Relaxed structures: Ca4BiTe2I

In Ca4BiTe2I, every Te atom was replaced by S or Se. Each began in the structure of Ca4BiTe2I, and the atoms and the lattice relaxed within its symmetry.

Ca4BiTe2I (I4/mmm), relaxed in vdW-DF-cx (VASP):
{"group": "I4/mmm", "cell": {"a": 6.354, "c": 12.857}, "sites": [["Bi", "2a", 0, 0, 0], ["Ca", "4c", 0, 0.5, 0], ["Ca", "4e", 0, 0, 0.2379], ["I", "2b", 0, 0, 0.5], ["Te", "4d", 0, 0.5, 0.25]]}

Ca4BiTe2I (I4/mmm), relaxed in r2SCAN+D4+SOC (our DFT code):
{"group": "I4/mmm", "cell": {"a": 6.385, "c": 12.956}, "sites": [["Bi", "2a", 0, 0, 0], ["Ca", "4c", 0, 0.5, 0], ["Ca", "4e", 0, 0, 0.2362], ["I", "2b", 0, 0, 0.5], ["Te", "4d", 0, 0.5, 0.25]]}

Ca4BiTe2I (I4/mmm), relaxed in TPSSh (VASP):
{"group": "I4/mmm", "cell": {"a": 6.424, "c": 13.038}, "sites": [["Bi", "2a", 0, 0, 0], ["Ca", "4c", 0, 0.5, 0], ["Ca", "4e", 0, 0, 0.2366], ["I", "2b", 0, 0, 0.5], ["Te", "4d", 0, 0.5, 0.25]]}

Ca4BiTe2I (I4/mmm), relaxed in LDA (CP2K):
{"group": "I4/mmm", "cell": {"a": 6.268, "c": 12.668}, "sites": [["Bi", "2a", 0, 0, 0], ["Ca", "4c", 0, 0.5, 0], ["Ca", "4e", 0, 0, 0.2381], ["I", "2b", 0, 0, 0.5], ["Te", "4d", 0, 0.5, 0.25]]}

Ca4BiS2I (I4/mmm), unstable to distortion according to a learned potential, relaxed in PBEsol (our DFT code):
{"group": "I4/mmm", "cell": {"a": 6.037, "c": 12.182}, "sites": [["Bi", "2a", 0, 0, 0], ["Ca", "4c", 0, 0.5, 0], ["Ca", "4e", 0, 0, 0.2432], ["I", "2b", 0, 0, 0.5], ["S", "4d", 0, 0.5, 0.25]]}

Ca4BiS2I (I4/mmm), unstable to distortion according to a learned potential, relaxed in vdW-DF-cx (VASP):
{"group": "I4/mmm", "cell": {"a": 6.058, "c": 12.216}, "sites": [["Bi", "2a", 0, 0, 0], ["Ca", "4c", 0, 0.5, 0], ["Ca", "4e", 0, 0, 0.243], ["I", "2b", 0, 0, 0.5], ["S", "4d", 0, 0.5, 0.25]]}

Ca4BiS2I (I4/mmm), unstable to distortion according to a learned potential, relaxed in TPSSh (VASP):
{"group": "I4/mmm", "cell": {"a": 6.12, "c": 12.357}, "sites": [["Bi", "2a", 0, 0, 0], ["Ca", "4c", 0, 0.5, 0], ["Ca", "4e", 0, 0, 0.2424], ["I", "2b", 0, 0, 0.5], ["S", "4d", 0, 0.5, 0.25]]}

Ca4BiS2I (I4/mmm), unstable to distortion according to a learned potential, relaxed in HSE06 (VASP):
{"group": "I4/mmm", "cell": {"a": 6.121, "c": 12.381}, "sites": [["Bi", "2a", 0, 0, 0], ["Ca", "4c", 0, 0.5, 0], ["Ca", "4e", 0, 0, 0.2419], ["I", "2b", 0, 0, 0.5], ["S", "4d", 0, 0.5, 0.25]]}

Ca4BiS2I (I4/mmm), unstable to distortion according to a learned potential, relaxed in LDA (CP2K):
{"group": "I4/mmm", "cell": {"a": 5.982, "c": 12.039}, "sites": [["Bi", "2a", 0, 0, 0], ["Ca", "4c", 0, 0.5, 0], ["Ca", "4e", 0, 0, 0.2431], ["I", "2b", 0, 0, 0.5], ["S", "4d", 0, 0.5, 0.25]]}

Ca4BiSe2I (I4/mmm), relaxed in PBEsol (our DFT code):
{"group": "I4/mmm", "cell": {"a": 6.136, "c": 12.388}, "sites": [["Bi", "2a", 0, 0, 0], ["Ca", "4c", 0, 0.5, 0], ["Ca", "4e", 0, 0, 0.2419], ["I", "2b", 0, 0, 0.5], ["Se", "4d", 0, 0.5, 0.25]]}

Ca4BiSe2I (I4/mmm), relaxed in vdW-DF-cx (VASP):
{"group": "I4/mmm", "cell": {"a": 6.159, "c": 12.425}, "sites": [["Bi", "2a", 0, 0, 0], ["Ca", "4c", 0, 0.5, 0], ["Ca", "4e", 0, 0, 0.2416], ["I", "2b", 0, 0, 0.5], ["Se", "4d", 0, 0.5, 0.25]]}

Ca4BiSe2I (I4/mmm), relaxed in r2SCAN+D4+SOC (our DFT code):
{"group": "I4/mmm", "cell": {"a": 6.182, "c": 12.489}, "sites": [["Bi", "2a", 0, 0, 0], ["Ca", "4c", 0, 0.5, 0], ["Ca", "4e", 0, 0, 0.2407], ["I", "2b", 0, 0, 0.5], ["Se", "4d", 0, 0.5, 0.25]]}

Ca4BiSe2I (I4/mmm), relaxed in TPSSh (VASP):
{"group": "I4/mmm", "cell": {"a": 6.221, "c": 12.575}, "sites": [["Bi", "2a", 0, 0, 0], ["Ca", "4c", 0, 0.5, 0], ["Ca", "4e", 0, 0, 0.2409], ["I", "2b", 0, 0, 0.5], ["Se", "4d", 0, 0.5, 0.25]]}

Ca4BiSe2I (I4/mmm), relaxed in HSE06 (VASP):
{"group": "I4/mmm", "cell": {"a": 6.221, "c": 12.603}, "sites": [["Bi", "2a", 0, 0, 0], ["Ca", "4c", 0, 0.5, 0], ["Ca", "4e", 0, 0, 0.2402], ["I", "2b", 0, 0, 0.5], ["Se", "4d", 0, 0.5, 0.25]]}

Ca4BiSe2I (I4/mmm), relaxed in LDA (CP2K):
{"group": "I4/mmm", "cell": {"a": 6.077, "c": 12.246}, "sites": [["Bi", "2a", 0, 0, 0], ["Ca", "4c", 0, 0.5, 0], ["Ca", "4e", 0, 0, 0.2418], ["I", "2b", 0, 0, 0.5], ["Se", "4d", 0, 0.5, 0.25]]}

Ca4BiSe2I (I4/mmm), held on the lattice of Ca4BiTe2I, relaxed in r2SCAN (our DFT code):
{"group": "I4/mmm", "cell": {"a": 6.416, "c": 13.038}, "sites": [["Bi", "2a", 0, 0, 0], ["Ca", "4c", 0, 0.5, 0], ["Ca", "4e", 0, 0, 0.2368], ["I", "2b", 0, 0, 0.5], ["Se", "4d", 0, 0.5, 0.25]]}

Ca4BiSe2I (I4/mmm), held on the lattice of Ca4BiTe2I, relaxed in PBEsol (our DFT code):
{"group": "I4/mmm", "cell": {"a": 6.332, "c": 12.82}, "sites": [["Bi", "2a", 0, 0, 0], ["Ca", "4c", 0, 0.5, 0], ["Ca", "4e", 0, 0, 0.2387], ["I", "2b", 0, 0, 0.5], ["Se", "4d", 0, 0.5, 0.25]]}

Ca4BiSe2I (I4/mmm), held on the lattice of Ca4BiTe2I, relaxed in vdW-DF-cx (VASP):
{"group": "I4/mmm", "cell": {"a": 6.354, "c": 12.857}, "sites": [["Bi", "2a", 0, 0, 0], ["Ca", "4c", 0, 0.5, 0], ["Ca", "4e", 0, 0, 0.2385], ["I", "2b", 0, 0, 0.5], ["Se", "4d", 0, 0.5, 0.25]]}

Ca4BiSe2I (I4/mmm), held on the lattice of Ca4BiTe2I, relaxed in r2SCAN+D4+SOC (our DFT code):
{"group": "I4/mmm", "cell": {"a": 6.385, "c": 12.954}, "sites": [["Bi", "2a", 0, 0, 0], ["Ca", "4c", 0, 0.5, 0], ["Ca", "4e", 0, 0, 0.2372], ["I", "2b", 0, 0, 0.5], ["Se", "4d", 0, 0.5, 0.25]]}

Ca4BiSe2I (I4/mmm), held on the lattice of Ca4BiTe2I, relaxed in TPSSh (VASP):
{"group": "I4/mmm", "cell": {"a": 6.424, "c": 13.038}, "sites": [["Bi", "2a", 0, 0, 0], ["Ca", "4c", 0, 0.5, 0], ["Ca", "4e", 0, 0, 0.2375], ["I", "2b", 0, 0, 0.5], ["Se", "4d", 0, 0.5, 0.25]]}

Ca4BiSe2I (I4/mmm), held on the lattice of Ca4BiTe2I, relaxed in HSE06 (VASP):
{"group": "I4/mmm", "cell": {"a": 6.421, "c": 13.074}, "sites": [["Bi", "2a", 0, 0, 0], ["Ca", "4c", 0, 0.5, 0], ["Ca", "4e", 0, 0, 0.2366], ["I", "2b", 0, 0, 0.5], ["Se", "4d", 0, 0.5, 0.25]]}

Ca4BiSe2I (I4/mmm), held on the lattice of Ca4BiTe2I, relaxed in LDA (CP2K):
{"group": "I4/mmm", "cell": {"a": 6.268, "c": 12.667}, "sites": [["Bi", "2a", 0, 0, 0], ["Ca", "4c", 0, 0.5, 0], ["Ca", "4e", 0, 0, 0.2389], ["I", "2b", 0, 0, 0.5], ["Se", "4d", 0, 0.5, 0.25]]}
